Relaxed structures: PtBi

Films of PtBi with (11-20) faces were cut to different thicknesses. Each has the bulk's composition, and bare surfaces. The in-plane lattice was held at the bulk's, and all atoms relaxed.

PtBi (P63/mmc), relaxed in LDA (VASP):
{"group": "P6_3/mmc", "cell": {"a": 4.337, "c": 5.465}, "sites": [["Bi", "2c", "1/3", "2/3", 0.25], ["Pt", "2a", 0, 0, 0]]}

The (11-20) surface of PtBi (P63/mmc), 4.3 Å film, relaxed in LDA (VASP):
8
Lattice="5.4649 0 0 0 7.5112 0 0 0 15.1683" pbc="T T F"
Bi 4.099 1.878 6.227
Bi 1.366 5.633 6.227
Pt 0 0 7.583
Pt 2.732 0 7.583
Pt 0 3.756 7.585
Pt 2.732 3.756 7.585
Bi 1.366 1.877 8.942
Bi 4.099 5.634 8.942

The (11-20) surface of PtBi (P63/mmc), 6.5 Å film, relaxed in LDA (VASP):
12
Lattice="5.4649 0 0 0 7.5112 0 0 0 17.3366" pbc="T T F"
Bi 4.099 1.32 6.495
Bi 1.366 6.191 6.495
Pt 0 3.756 6.728
Pt 2.732 3.756 6.728
Pt 0 0 8.668
Pt 2.732 0 8.668
Bi 1.366 2.425 8.668
Bi 4.099 5.087 8.668
Pt 0 3.756 10.609
Pt 2.732 3.756 10.609
Bi 4.099 1.32 10.842
Bi 1.366 6.191 10.842

The (11-20) surface of PtBi (P63/mmc), 8.7 Å film, relaxed in LDA (VASP):
16
Lattice="5.4649 0 0 0 7.5112 0 0 0 19.5048" pbc="T T F"
Bi 4.099 1.384 6.46
Bi 1.366 6.127 6.46
Pt 0 3.756 6.837
Pt 2.732 3.756 6.837
Pt 0 0 8.526
Pt 2.732 0 8.526
Bi 1.366 2.457 8.784
Bi 4.099 5.054 8.784
Bi 4.099 1.299 10.721
Bi 1.366 6.213 10.721
Pt 0 3.756 10.979
Pt 2.732 3.756 10.979
Pt 0 0 12.667
Pt 2.732 0 12.667
Bi 1.366 2.372 13.045
Bi 4.099 5.14 13.045
